Relaxed structures: WMoSe4

Sheets with different numbers of (100) layers were taken from layered WMoSe4, stacked as in the bulk. Indices refer to the conventional cell of the ordered crystal (C2/m). On the hexagonal axes of the simpler crystal in which Mo and W aren't told apart, (100) is of the type {0001}. Each sheet stands free in vacuum, and its atoms and in-plane lattice relaxed.

WMoSe4 (C2/m), relaxed in r2SCAN+D3(BJ) (VASP):
{"group": "C2/m", "cell": {"a": 26.687, "b": 3.301, "c": 5.719, "beta": 102.37}, "sites": [["Mo", "4i", 0.125, 0, 0.7929], ["Se", "4i", 0.0612, 0.5, 0.8948], ["Se", "4i", 0.0614, 0, 0.3947], ["Se", "4i", 0.1887, 0, 0.522], ["Se", "4i", 0.1888, 0.5, 0.0223], ["W", "4i", 0.125, 0.5, 0.2906]]}

A sheet of WMoSe4 (C2/m), 1 layer, relaxed in r2SCAN+D3(BJ) (VASP):
6
Lattice="5.7243 0 0 0 3.3043 0 0 0 16.3622" pbc="T T F"
Se 3.816 0 6.521
Se 0.952 1.652 6.518
Mo 1.902 0 8.181
W 4.776 1.652 8.181
Se 3.816 0 9.841
Se 0.952 1.652 9.844

A sheet of WMoSe4 (C2/m), 2 layers, relaxed in r2SCAN+D3(BJ) (VASP):
12
Lattice="5.7215 0 0 0 3.3027 0 0 0 22.7385" pbc="T T F"
Se 3.815 0 6.435
Se 0.953 1.651 6.432
Mo 1.901 0 8.094
W 4.774 1.651 8.095
Se 3.815 0 9.755
Se 0.953 1.651 9.758
Se 1.908 0 12.981
Se 4.767 1.651 12.984
W 3.807 0 14.644
Mo 0.959 1.651 14.644
Se 1.908 0 16.307
Se 4.767 1.651 16.304

A sheet of WMoSe4 (C2/m), 3 layers, relaxed in r2SCAN+D3(BJ) (VASP):
18
Lattice="5.7208 0 0 0 3.3023 0 0 0 29.1149" pbc="T T F"
Se 3.814 0 6.364
Se 0.952 1.651 6.361
Mo 1.901 0 8.024
W 4.774 1.651 8.024
Se 3.814 0 9.684
Se 0.952 1.651 9.687
Se 1.908 0 12.895
Se 4.767 1.651 12.898
W 3.807 0 14.557
Mo 0.96 1.651 14.557
Se 1.908 0 16.22
Se 4.767 1.651 16.216
Se 3.812 0 19.428
Se 0.953 1.651 19.431
W 1.912 0 21.091
Mo 4.76 1.651 21.091
Se 3.812 0 22.754
Se 0.953 1.651 22.751
